Relaxed structures: TiWN2

In TiWN2, every Ti atom was replaced by Si, Zr or Hf. Each began in the structure of TiWN2, and the atoms and the lattice relaxed within its symmetry.

TiWN2 (P3m1), unstable to distortion according to a learned potential, relaxed in PBE (VASP):
{"group": "P3m1", "cell": {"a": 3.061, "c": 5.9}, "sites": [["N", "1a", 0, 0, 0.54], ["N", "1c", "2/3", "1/3", 0.002], ["Ti", "1a", 0, 0, 0.8679], ["W", "1c", "2/3", "1/3", 0.34]]}

ZrWN2 (P3m1), held on the lattice of TiWN2, relaxed in PBE (VASP):
{"group": "P3m1", "cell": {"a": 3.061, "c": 5.9}, "sites": [["N", "1a", 0, 0, 0.5187], ["N", "1c", "2/3", "1/3", 0.0289], ["W", "1c", "2/3", "1/3", 0.3473], ["Zr", "1a", 0, 0, 0.8551]]}
